Relaxed structures: CsRbPdH4

In CsRbPdH4, every Pd atom was replaced by Ni or Pt. Each began in the structure of CsRbPdH4, and the atoms and the lattice relaxed within its symmetry.

CsRbNiH4 (I-4m2), relaxed in PBEsol:
{"group": "I-4m2", "cell": {"a": 5.989, "c": 8.103}, "sites": [["Cs", "2c", 0, 0.5, 0.25], ["H", "8g", 0.1801, 0.1801, 0], ["Ni", "2a", 0, 0, 0], ["Rb", "2d", 0, 0.5, 0.75]]}

CsRbNiH4 (I-4m2), relaxed in r2SCAN:
{"group": "I-4m2", "cell": {"a": 6.073, "c": 8.196}, "sites": [["Cs", "2c", 0, 0.5, 0.25], ["H", "8g", 0.1776, 0.1776, 0], ["Ni", "2a", 0, 0, 0], ["Rb", "2d", 0, 0.5, 0.75]]}

CsRbPtH4 (I-4m2), relaxed in PBEsol:
{"group": "I-4m2", "cell": {"a": 6.049, "c": 8.376}, "sites": [["Cs", "2c", 0, 0.5, 0.25], ["H", "8g", 0.1931, 0.1931, 0], ["Pt", "2a", 0, 0, 0], ["Rb", "2d", 0, 0.5, 0.75]]}

CsRbPtH4 (I-4m2), relaxed in r2SCAN:
{"group": "I-4m2", "cell": {"a": 6.124, "c": 8.479}, "sites": [["Cs", "2c", 0, 0.5, 0.25], ["H", "8g", 0.1904, 0.1904, 0], ["Pt", "2a", 0, 0, 0], ["Rb", "2d", 0, 0.5, 0.75]]}

CsRbNiH4 (I-4m2), held on the lattice of CsRbPdH4, relaxed in HSE06:
{"group": "I-4m2", "cell": {"a": 6.299, "c": 8.347}, "sites": [["Cs", "2c", 0, 0.5, 0.25], ["H", "8g", 0.1731, 0.1731, 0], ["Ni", "2a", 0, 0, 0], ["Rb", "2d", 0, 0.5, 0.75]]}

CsRbNiH4 (I-4m2), held on the lattice of CsRbPdH4, relaxed in PBEsol:
{"group": "I-4m2", "cell": {"a": 6.148, "c": 8.277}, "sites": [["Cs", "2c", 0, 0.5, 0.25], ["H", "8g", 0.1759, 0.1759, 0], ["Ni", "2a", 0, 0, 0], ["Rb", "2d", 0, 0.5, 0.75]]}

CsRbNiH4 (I-4m2), held on the lattice of CsRbPdH4, relaxed in r2SCAN:
{"group": "I-4m2", "cell": {"a": 6.229, "c": 8.377}, "sites": [["Cs", "2c", 0, 0.5, 0.25], ["H", "8g", 0.1736, 0.1736, 0], ["Ni", "2a", 0, 0, 0], ["Rb", "2d", 0, 0.5, 0.75]]}
